Relaxed structures: In2Al2PSb3

In In2Al2PSb3, every P atom was replaced by N or As. Each began in the structure of In2Al2PSb3, and the atoms and the lattice relaxed within its symmetry.

In2Al2PSb3 (Pmm2), relaxed in PBE (VASP):
{"group": "Pmm2", "cell": {"a": 4.39, "b": 8.876, "c": 6.247}, "sites": [["Al", "1c", 0.5, 0, 0.4882], ["Al", "1d", 0.5, 0.5, 0.5358], ["In", "2g", 0, 0.2694, 0.986], ["P", "1b", 0, 0.5, 0.7294], ["Sb", "1a", 0, 0, 0.7352], ["Sb", "2h", 0.5, 0.2608, 0.2697]]}

In2Al2AsSb3 (Pmm2), held on the lattice of In2Al2PSb3, relaxed in PBE (VASP):
{"group": "Pmm2", "cell": {"a": 4.394, "b": 8.884, "c": 6.235}, "sites": [["Al", "1c", 0.5, 0, 0.4918], ["Al", "1d", 0.5, 0.5, 0.5241], ["As", "1b", 0, 0.5, 0.7294], ["In", "2g", 0, 0.263, 0.9903], ["Sb", "1a", 0, 0, 0.7348], ["Sb", "2h", 0.5, 0.2573, 0.2696]]}
